Ba2VRuO6 (P4/mmm)

The starting structure is that of SrRuO3 (Pm-3m), with Sr replaced by Ba and half of the Ru replaced by V in one ordered arrangement.

PBE: plane-wave DFT (Quantum ESPRESSO), gave the structure
PET-OMat-S: machine-learned potential, relaxed for itself
r2SCAN: meta-GGA DFT (VASP), at the PBE geometry
LDA: plane-wave DFT (VASP), at the PBE geometry

Computing times, on virtual CPUs of a shared server
Method | k-points | One run
PBE (Quantum ESPRESSO) | 8×8×4 | 2.6 min on 8 CPUs
LDA (VASP) | 8×8×4 | not given
r2SCAN (VASP) | 8×8×4 | not given
PET-OMat-S | n/a | under 1 s on 1 CPU
One run is the wall time to compute the 10-atom cell from scratch, at fixed geometry with those k-points, plus any analysis of its bands, orbitals and charges, which differs between methods.

The density of states is a broadened average over interpolated bands, and can be 20% or more from the value at the Fermi level itself. PBE often misses the gap of magnetic compounds like this one. The spins were started parallel, and another order may lie lower. The k-mesh alone can make changes of about 3% in the density of states, so its trend here is hardly resolved.

Tetragonal, P4/mmm (No. 123), with a = 4.033 Å, c = 7.873 Å
O 2g (0, 0, 0.262), 2f (0, 1/2, 0), 2e (0, 1/2, 1/2)
V 1b (0, 0, 1/2)
Ru 1a (0, 0, 0)
Ba 2h (1/2, 1/2, 0.251)

Property | Method and value
Formation energy (eV/atom) | PBE gives −2.215
Spin moment per atom (μB) | PBE gives 0.15, r2SCAN gives 0.20, LDA gives 0.09
Volume per atom (Å³) | PBE gives 12.81, PET-OMat-S gives 13.04
Bulk modulus (GPa) | PET-OMat-S gives 156
Density of states at E_F (states/eV per atom) | PBE gives 0.34, r2SCAN gives 0.24, LDA gives 0.47

It has no band gap in PBE, and the states at the Fermi level are mainly Ru d, V d and O p. With 10×10×5 k-points in place of 8×8×4, PBE gives a spin moment per atom of 0.12 μB.

At 0 K, PET-OMat-S finds no imaginary vibration in a supercell of 40 atoms.